Relaxed structures: TiAu4

In TiAu4, one Au atom in 24 was replaced by Cu or Ag. All runs used one cell of 30 atoms, in which the atoms and the lattice relaxed.

TiAu4 (C2/m), relaxed in PBEsol (VASP):
{"group": "C2/m", "cell": {"a": 9.132, "b": 3.955, "c": 6.457, "beta": 134.98}, "sites": [["Au", "4i", 0.1054, 0.5, 0.3996], ["Au", "4i", 0.2059, 0, 0.8113], ["Ti", "2a", 0, 0, 0]]}

Cu substituting for Au in TiAu4 (C2/m), 1 in 24, relaxed in PBEsol (VASP):
30
Lattice="-3.2137 3.2238 5.925 -3.2137 3.2238 -5.925 -6.4163 -6.4365 0" pbc="T T T"
Au -7.706 -2.523 -3.95
Ti -6.428 0.01 -3.936
Au -5.11 2.547 -3.947
Au -7.074 -4.541 -1.974
Ti -9.628 -3.208 -1.971
Au -5.743 -1.894 -1.97
Au -4.538 0.688 -1.984
Au -5.753 4.554 -1.97
Au -8.323 -0.651 -1.931
Au -7.158 1.886 -1.909
Au -5.002 -3.921 0
Au -7.726 -2.547 0
Au -10.305 -1.287 0
Au -3.892 -1.308 0
Ti -12.828 0.019 0
Ti -6.412 0.007 0
Cu -8.973 1.298 0
Au -2.529 1.327 0
Au -5.102 2.556 0
Au -7.802 3.857 0
Au -8.323 -0.651 1.931
Au -7.158 1.886 1.909
Au -7.074 -4.541 1.974
Ti -9.628 -3.208 1.971
Au -5.743 -1.894 1.97
Au -4.538 0.688 1.984
Au -5.753 4.554 1.97
Ti -6.428 0.01 3.936
Au -5.11 2.547 3.947
Au -7.706 -2.523 3.95

Ag substituting for Au in TiAu4 (C2/m), 1 in 24, relaxed in PBEsol (VASP):
30
Lattice="-3.2319 3.2321 5.9356 -3.2319 3.2321 -5.9356 -6.4458 -6.4461 0" pbc="T T T"
Au -7.781 -2.532 -3.953
Au -5.127 2.558 -3.959
Ti -6.463 0.033 -3.933
Au -7.124 -4.541 -1.98
Au -5.769 -1.892 -1.988
Au -8.351 -0.667 -1.965
Au -4.552 0.69 -1.985
Au -7.152 1.907 -1.95
Ti -3.236 3.235 -1.974
Au -5.786 4.565 -1.975
Ti -6.433 -6.434 0
Au -5.09 -3.904 0
Au -7.774 -2.538 0
Au -10.365 -1.315 0
Au -3.906 -1.32 0
Ti -6.417 -0.007 0
Ag -9.028 1.289 0
Au -2.545 1.333 0
Au -5.133 2.552 0
Au -7.82 3.892 0
Au -7.124 -4.541 1.98
Au -5.769 -1.892 1.988
Au -8.351 -0.667 1.965
Au -4.552 0.69 1.985
Au -7.152 1.907 1.95
Ti -3.236 3.235 1.974
Au -5.786 4.565 1.975
Ti -6.463 0.033 3.933
Au -7.781 -2.532 3.953
Au -5.127 2.558 3.959
